Relaxed structures: Ga2Al2P3Sb

In Ga2Al2P3Sb, every Sb atom was replaced by N or Bi. Each began in the structure of Ga2Al2P3Sb, and the atoms and the lattice relaxed within its symmetry.

Ga2Al2P3N (P3m1), relaxed in r2SCAN:
{"group": "P3m1", "cell": {"a": 3.707, "c": 12.115}, "sites": [["Al", "1a", 0, 0, 0.2776], ["Al", "1a", 0, 0, 0.742], ["Ga", "1c", "2/3", "1/3", 0.0094], ["Ga", "1c", "2/3", "1/3", 0.4766], ["N", "1a", 0, 0, 0.4328], ["P", "1a", 0, 0, 0.9375], ["P", "1c", "2/3", "1/3", 0.2031], ["P", "1c", "2/3", "1/3", 0.6709]]}

Ga2Al2P3N (P3m1), relaxed in PBEsol:
{"group": "P3m1", "cell": {"a": 3.698, "c": 12.108}, "sites": [["Al", "1a", 0, 0, 0.2779], ["Al", "1a", 0, 0, 0.7422], ["Ga", "1c", "2/3", "1/3", 0.0095], ["Ga", "1c", "2/3", "1/3", 0.4761], ["N", "1a", 0, 0, 0.4336], ["P", "1a", 0, 0, 0.9376], ["P", "1c", "2/3", "1/3", 0.2028], ["P", "1c", "2/3", "1/3", 0.6704]]}

Ga2Al2P3Bi (P3m1), relaxed in PBEsol:
{"group": "P3m1", "cell": {"a": 3.976, "c": 13.258}, "sites": [["Al", "1a", 0, 0, 0.2251], ["Al", "1a", 0, 0, 0.7584], ["Bi", "1a", 0, 0, 0.4326], ["Ga", "1c", "2/3", "1/3", 0.5273], ["Ga", "1c", "2/3", "1/3", 0.9924], ["P", "1a", 0, 0, 0.9377], ["P", "1c", "2/3", "1/3", 0.1728], ["P", "1c", "2/3", "1/3", 0.7038]]}
